Relaxed structures: In2ScAlAs4

Films of In2ScAlAs4 with (11-20) faces were cut to different thicknesses. Each has the bulk's composition, and bare surfaces. Indices refer to the conventional cell of the ordered crystal (P3m1). The in-plane lattice was held at the bulk's, and all atoms relaxed.

The (11-20) surface of In2ScAlAs4 (P3m1), 6.3 Å film, relaxed in PBEsol (GPAW):
24
Lattice="13.8365 0 0 0 7.3143 0 0 0 17.2244" pbc="T T F"
As 7.954 3.439 6.232
As 4.366 6.302 6.213
As 0.768 3.534 6.304
As 11.181 6.118 6.492
Sc 13.746 5.918 6.682
In 6.832 5.699 6.836
In 3.226 4.058 6.867
Al 10.18 3.995 7.036
As 11.222 2.36 8.612
Sc 0.096 2.503 8.612
As 4.451 2.479 8.612
In 7.164 2.531 8.612
In 3.671 7.238 8.612
Al 10.495 7.192 8.612
As 0.96 7.302 8.612
As 7.971 7.298 8.612
Al 10.18 3.995 10.188
In 3.226 4.058 10.358
In 6.832 5.699 10.388
Sc 13.746 5.918 10.542
As 11.181 6.118 10.732
As 0.768 3.534 10.921
As 7.954 3.439 10.992
As 4.366 6.302 11.011

The (11-20) surface of In2ScAlAs4 (P3m1), 8.4 Å film, relaxed in PBEsol (GPAW):
32
Lattice="13.8365 0 0 0 7.3143 0 0 0 19.3365" pbc="T T F"
As 0.761 3.548 6.239
As 7.964 3.501 6.211
As 4.369 6.234 6.181
As 11.137 6.109 6.555
Sc 13.691 5.881 6.778
In 3.175 4.067 6.968
In 6.802 5.688 6.961
Al 10.125 4.017 7.19
Sc 0.066 2.48 8.502
In 7.081 2.479 8.468
In 3.587 7.28 8.47
As 0.921 0.005 8.647
As 4.416 2.466 8.621
Al 10.465 7.259 8.605
As 11.226 2.379 8.659
As 7.96 7.311 8.651
Al 10.465 3.602 10.732
As 0.921 3.662 10.69
As 7.96 3.654 10.685
As 11.226 6.036 10.678
As 4.416 6.123 10.715
Sc 0.066 6.137 10.835
In 3.587 3.623 10.867
In 7.081 6.136 10.869
Al 10.125 0.36 12.146
In 3.175 0.41 12.369
In 6.802 2.031 12.375
Sc 13.691 2.224 12.559
As 11.137 2.452 12.782
As 0.761 7.205 13.098
As 7.964 7.158 13.126
As 4.369 2.577 13.155

The (11-20) surface of In2ScAlAs4 (P3m1), 10.6 Å film, relaxed in PBEsol (GPAW):
40
Lattice="13.8365 0 0 0 7.3143 0 0 0 21.4487" pbc="T T F"
As 0.741 3.535 6.225
As 7.955 3.481 6.244
As 4.344 6.258 6.189
As 11.169 6.079 6.644
Sc 13.72 5.908 6.659
In 3.16 4.07 6.91
In 6.778 5.677 6.922
Al 10.107 4.004 7.232
Sc 0.046 2.504 8.511
In 7.064 2.488 8.518
In 3.549 7.278 8.497
As 0.891 0.018 8.56
As 7.946 0.011 8.576
As 4.399 2.456 8.554
As 11.211 2.36 8.698
Al 10.439 7.252 8.666
As 7.953 3.638 10.724
Al 10.452 3.631 10.724
As 0.851 3.666 10.724
In 3.506 3.653 10.724
Sc 0.022 6.139 10.724
As 4.391 6.133 10.724
In 7.044 6.112 10.724
As 11.191 6.059 10.724
As 11.211 2.36 12.751
Al 10.439 7.252 12.782
As 0.891 0.018 12.889
As 7.946 0.011 12.873
Sc 0.046 2.504 12.938
As 4.399 2.456 12.894
In 7.064 2.488 12.931
In 3.549 7.278 12.951
Al 10.107 4.004 14.216
In 3.16 4.07 14.538
In 6.778 5.677 14.526
Sc 13.72 5.908 14.79
As 11.169 6.079 14.805
As 0.741 3.535 15.223
As 7.955 3.481 15.205
As 4.344 6.258 15.26
